Relaxed structures: HfNF

Films of HfNF with (100) faces were cut to different thicknesses. Each has the bulk's composition, and bare surfaces. Indices refer to the conventional cell of the ordered crystal (Pmn21). The in-plane lattice was held at the bulk's, and all atoms relaxed.

The (100) surface of HfNF (Pmn21), 5.0 Å film, relaxed in PBE (GPAW):
9
Lattice="4.9775 0 0 0 5.0696 0 0 0 16.3136" pbc="T T F"
F 0.015 1.759 5.589
N 2.739 4.135 6.532
Hf 3.324 2.282 6.555
N 2.298 1.55 8.157
F 4.703 2.801 8.157
Hf 1.728 4.644 8.157
Hf 3.324 2.282 9.759
N 2.739 4.135 9.782
F 0.015 1.759 10.724

The (100) surface of HfNF (Pmn21), 6.6 Å film, relaxed in PBE (GPAW):
12
Lattice="4.9775 0 0 0 5.0696 0 0 0 17.9704" pbc="T T F"
N 2.901 4.143 6.368
F 0.463 1.048 6.521
Hf 3.824 2.455 6.802
Hf 1.815 4.943 7.784
F 0.15 3.477 7.981
N 2.754 1.677 8.236
N 2.223 4.212 9.734
F 4.827 0.942 9.99
Hf 3.162 2.409 10.186
Hf 1.154 4.99 11.169
F 4.515 3.583 11.449
N 2.076 1.608 11.603

The (100) surface of HfNF (Pmn21), 8.3 Å film, relaxed in PBE (GPAW):
15
Lattice="4.9775 0 0 0 5.0696 0 0 0 19.6272" pbc="T T F"
N 2.554 4.159 6.455
F 0.199 1.098 6.563
Hf 3.499 2.451 6.666
Hf 1.533 4.93 7.988
N 2.532 1.659 8.148
F 4.768 3.385 8.089
F 0.053 1.047 9.814
Hf 3.334 2.465 9.814
N 2.261 4.214 9.814
N 2.532 1.659 11.48
F 4.768 3.385 11.538
Hf 1.533 4.93 11.639
Hf 3.499 2.451 12.961
F 0.199 1.098 13.064
N 2.554 4.159 13.172
